Relaxed structures: Ba3Ca3Bi2SbH3

Hydrostatic pressure was applied to Ba3Ca3Bi2SbH3. The atoms and the lattice relaxed at each pressure.

Ba3Ca3Bi2SbH3 (R32), relaxed in HSE03:
{"group": "R32", "cell": {"a": 9.077, "c": 14.756}, "sites": [["Ba", "9e", 0, 0.3349, 0.5], ["Bi", "6c", 0, 0, 0.334], ["Ca", "9d", 0, 0.6693, 0], ["H", "9e", 0, 0.6646, 0.5], ["Sb", "3a", 0, 0, 0]]}

Ba3Ca3Bi2SbH3 (R32), at 2 GPa, relaxed in HSE06:
{"group": "R32", "cell": {"a": 8.945, "c": 14.336}, "sites": [["Ba", "9e", 0, 0.3347, 0.5], ["Bi", "6c", 0, 0, 0.3339], ["Ca", "9d", 0, 0.6692, 0], ["H", "9e", 0, 0.6652, 0.5], ["Sb", "3a", 0, 0, 0]]}

Ba3Ca3Bi2SbH3 (R32), at 2 GPa, relaxed in PBEsol:
{"group": "R32", "cell": {"a": 8.85, "c": 14.043}, "sites": [["Ba", "9e", 0, 0.3348, 0.5], ["Bi", "6c", 0, 0, 0.334], ["Ca", "9d", 0, 0.6694, 0], ["H", "9e", 0, 0.6653, 0.5], ["Sb", "3a", 0, 0, 0]]}

Ba3Ca3Bi2SbH3 (R32), at 2 GPa, relaxed in r2SCAN:
{"group": "R32", "cell": {"a": 8.946, "c": 14.36}, "sites": [["Ba", "9e", 0, 0.3348, 0.5], ["Bi", "6c", 0, 0, 0.3339], ["Ca", "9d", 0, 0.6691, 0], ["H", "9e", 0, 0.6651, 0.5], ["Sb", "3a", 0, 0, 0]]}

Ba3Ca3Bi2SbH3 (R32), at 2 GPa, relaxed in HSE03:
{"group": "R32", "cell": {"a": 8.951, "c": 14.332}, "sites": [["Ba", "9e", 0, 0.3348, 0.5], ["Bi", "6c", 0, 0, 0.3339], ["Ca", "9d", 0, 0.6692, 0], ["H", "9e", 0, 0.6651, 0.5], ["Sb", "3a", 0, 0, 0]]}

Ba3Ca3Bi2SbH3 (R32), at 4 GPa, relaxed in HSE06:
{"group": "R32", "cell": {"a": 8.841, "c": 14.01}, "sites": [["Ba", "9e", 0, 0.3347, 0.5], ["Bi", "6c", 0, 0, 0.3339], ["Ca", "9d", 0, 0.6691, 0], ["H", "9e", 0, 0.6654, 0.5], ["Sb", "3a", 0, 0, 0]]}

Ba3Ca3Bi2SbH3 (R32), at 4 GPa, relaxed in PBEsol:
{"group": "R32", "cell": {"a": 8.75, "c": 13.742}, "sites": [["Ba", "9e", 0, 0.3347, 0.5], ["Bi", "6c", 0, 0, 0.3339], ["Ca", "9d", 0, 0.6694, 0], ["H", "9e", 0, 0.6657, 0.5], ["Sb", "3a", 0, 0, 0]]}

Ba3Ca3Bi2SbH3 (R32), at 4 GPa, relaxed in r2SCAN:
{"group": "R32", "cell": {"a": 8.844, "c": 14.036}, "sites": [["Ba", "9e", 0, 0.3347, 0.5], ["Bi", "6c", 0, 0, 0.3339], ["Ca", "9d", 0, 0.6691, 0], ["H", "9e", 0, 0.6655, 0.5], ["Sb", "3a", 0, 0, 0]]}

Ba3Ca3Bi2SbH3 (R32), at 4 GPa, relaxed in HSE03:
{"group": "R32", "cell": {"a": 8.847, "c": 14.005}, "sites": [["Ba", "9e", 0, 0.3347, 0.5], ["Bi", "6c", 0, 0, 0.3339], ["Ca", "9d", 0, 0.6692, 0], ["H", "9e", 0, 0.6654, 0.5], ["Sb", "3a", 0, 0, 0]]}

Ba3Ca3Bi2SbH3 (R32), at 8 GPa, relaxed in HSE06:
{"group": "R32", "cell": {"a": 8.674, "c": 13.518}, "sites": [["Ba", "9e", 0, 0.3346, 0.5], ["Bi", "6c", 0, 0, 0.3339], ["Ca", "9d", 0, 0.6691, 0], ["H", "9e", 0, 0.6658, 0.5], ["Sb", "3a", 0, 0, 0]]}

Ba3Ca3Bi2SbH3 (R32), at 8 GPa, relaxed in PBEsol:
{"group": "R32", "cell": {"a": 8.588, "c": 13.284}, "sites": [["Ba", "9e", 0, 0.3348, 0.5], ["Bi", "6c", 0, 0, 0.334], ["Ca", "9d", 0, 0.6693, 0], ["H", "9e", 0, 0.6661, 0.5], ["Sb", "3a", 0, 0, 0]]}

Ba3Ca3Bi2SbH3 (R32), at 8 GPa, relaxed in r2SCAN:
{"group": "R32", "cell": {"a": 8.679, "c": 13.547}, "sites": [["Ba", "9e", 0, 0.3346, 0.5], ["Bi", "6c", 0, 0, 0.3339], ["Ca", "9d", 0, 0.669, 0], ["H", "9e", 0, 0.666, 0.5], ["Sb", "3a", 0, 0, 0]]}

Ba3Ca3Bi2SbH3 (R32), at 8 GPa, relaxed in HSE03:
{"group": "R32", "cell": {"a": 8.678, "c": 13.511}, "sites": [["Ba", "9e", 0, 0.3346, 0.5], ["Bi", "6c", 0, 0, 0.3339], ["Ca", "9d", 0, 0.6691, 0], ["H", "9e", 0, 0.6658, 0.5], ["Sb", "3a", 0, 0, 0]]}
